Relaxed structures: BeTe

In BeTe, a fraction x of the Te atoms was replaced by S. Every composition used one cell of 8 atoms with 4 of these sites, and the atoms and the lattice relaxed.

Be4Te3S (P-43m), relaxed in PBEsol (VASP):
{"group": "P-43m", "cell": {"a": 5.423}, "sites": [["Be", "4e", 0.2686, 0.2686, 0.7314], ["S", "1b", 0.5, 0.5, 0.5], ["Te", "3d", 0, 0, 0.5]]}

Be4Te3S (P-43m), relaxed in rSCAN (GPAW):
{"group": "P-43m", "cell": {"a": 5.462}, "sites": [["Be", "4e", 0.2679, 0.2679, 0.7321], ["S", "1b", 0.5, 0.5, 0.5], ["Te", "3d", 0, 0, 0.5]]}

Be2TeS (P-4m2), relaxed in PBEsol (VASP):
{"group": "P-4m2", "cell": {"a": 3.707, "c": 5.216}, "sites": [["Be", "2g", 0, 0.5, 0.2141], ["S", "1b", 0.5, 0.5, 0], ["Te", "1d", 0, 0, 0.5]]}

Be2TeS (P-4m2), relaxed in rSCAN (GPAW):
{"group": "P-4m2", "cell": {"a": 3.733, "c": 5.25}, "sites": [["Be", "2g", 0, 0.5, 0.2156], ["S", "1b", 0.5, 0.5, 0], ["Te", "1d", 0, 0, 0.5]]}

Be4TeS3 (P-43m), relaxed in PBEsol (VASP):
{"group": "P-43m", "cell": {"a": 5.042}, "sites": [["Be", "4e", 0.2668, 0.2668, 0.2668], ["S", "3c", 0, 0.5, 0.5], ["Te", "1a", 0, 0, 0]]}

Be4TeS3 (P-43m), relaxed in rSCAN (GPAW):
{"group": "P-43m", "cell": {"a": 5.074}, "sites": [["Be", "4e", 0.2661, 0.2661, 0.2661], ["S", "3c", 0, 0.5, 0.5], ["Te", "1a", 0, 0, 0]]}

BeS (F-43m), relaxed in rSCAN (GPAW):
{"group": "F-43m", "cell": {"a": 4.869}, "sites": [["Be", "4a", 0, 0, 0], ["S", "4d", 0.25, 0.25, 0.75]]}
